Relaxed structures: Ge6S3SeTe2

One point defect at a time was put into Ge6S3SeTe2: S vacancy (site 3 of 3); Ge vacancy (site 5 of 6); Te vacancy (site 2 of 2). The perfect cell has 24 atoms. Its lattice was held, and the atoms relaxed.

Ge6S3SeTe2 (Pm), relaxed in PBEsol:
{"group": "Pm", "cell": {"a": 6.934, "b": 3.923, "c": 9.778, "beta": 90.67}, "sites": [["Ge", "1a", 0.18, 0, 0.3455], ["Ge", "1a", 0.5266, 0, 0.9683], ["Ge", "1a", 0.8627, 0, 0.6619], ["Ge", "1b", 0.3208, 0.5, 0.6605], ["Ge", "1b", 0.6639, 0.5, 0.3356], ["Ge", "1b", 0.9952, 0.5, 0.9633], ["S", "1a", 0.1423, 0, 0.8344], ["S", "1b", 0.0022, 0.5, 0.5281], ["S", "1b", 0.6687, 0.5, 0.8384], ["Se", "1a", 0.4828, 0, 0.5204], ["Te", "1a", 0.8276, 0, 0.1706], ["Te", "1b", 0.3273, 0.5, 0.173]]}

A neutral S vacancy (site 3 of 3) in Ge6S3SeTe2 (Pm), 24-atom cell, relaxed in PBEsol:
23
Lattice="0 -7.8464 0 6.9341 -3.9232 0.0405 0.0567 3.9232 9.7781" pbc="T T T"
Te 1.225 -1.915 1.616
Te 4.699 -7.92 1.665
Te 1.183 -5.859 1.676
Te 4.673 -3.891 1.691
Ge 2.414 -7.796 3.284
Ge 2.385 -3.862 3.253
Ge 5.716 -5.938 3.377
Ge 5.715 -2.098 3.568
Se 3.623 -5.865 5.065
Se 3.636 -1.943 5.096
S 6.877 -7.713 5.151
S 6.922 -3.887 5.233
Ge 4.828 -7.722 6.455
Ge 4.724 -3.905 6.52
Ge 0.895 -1.932 6.486
Ge 1.029 1.814 6.749
S 5.999 -5.832 8.139
S 5.954 -1.95 8.218
S 2.366 -3.991 8.283
Ge 2.939 1.654 9.136
Ge 0.276 0.209 9.27
Ge 6.988 -7.735 9.474
Ge 3.447 -2.242 9.745

A neutral Ge vacancy (site 5 of 6) in Ge6S3SeTe2 (Pm), 24-atom cell, relaxed in PBEsol:
23
Lattice="0 -7.8464 0 6.9341 -3.9232 0.0405 0.0567 3.9232 9.7781" pbc="T T T"
Ge 3.442 -1.962 0.083
Te 1.056 -1.962 1.523
Te 4.584 -7.81 1.607
Te 1.097 -5.885 1.551
Te 4.584 -3.96 1.607
Ge 2.486 -7.806 3.436
Ge 2.486 -3.963 3.436
Ge 5.894 -1.962 3.69
Se 3.479 -1.962 4.914
Se 3.361 -5.885 4.964
S 6.858 -8.021 5.078
S 6.858 -3.748 5.078
Ge 1.131 1.962 6.47
Ge 4.944 -7.864 6.589
Ge 4.944 -3.905 6.589
Ge 1.206 -1.962 6.715
S 5.877 -5.885 7.937
S 2.148 -3.806 8.062
S 5.709 -1.962 8.06
S 2.148 -0.118 8.062
Ge 0.212 -3.922 9.555
Ge 3.525 -1.962 9.628
Ge 0.212 -0.001 9.555

A neutral Te vacancy (site 2 of 2) in Ge6S3SeTe2 (Pm), 24-atom cell, relaxed in PBEsol:
23
Lattice="0 -7.8464 0 6.9341 -3.9232 0.0405 0.0567 3.9232 9.7781" pbc="T T T"
Ge 2.577 -5.885 1.011
Te 4.553 -7.763 1.514
Te 4.553 -4.007 1.514
Te 1.197 -1.962 1.547
Ge 2.441 -7.545 3.302
Ge 2.441 -4.225 3.302
Ge 5.923 -5.885 3.56
Ge 5.801 -1.962 3.657
S 6.789 -7.871 4.945
S 6.789 -3.898 4.945
Se 3.608 -5.885 5.009
Se 3.633 -1.962 4.963
Ge 4.853 -7.877 6.488
Ge 4.853 -3.892 6.488
Ge 1.223 1.962 6.604
Ge 1.165 -1.962 6.69
S 2.184 -3.981 7.919
S 2.184 0.058 7.919
S 5.942 -5.885 7.975
S 6.055 -1.962 8.165
Ge 0.221 -4.008 9.377
Ge 0.221 0.085 9.377
Ge 3.533 -5.885 9.656
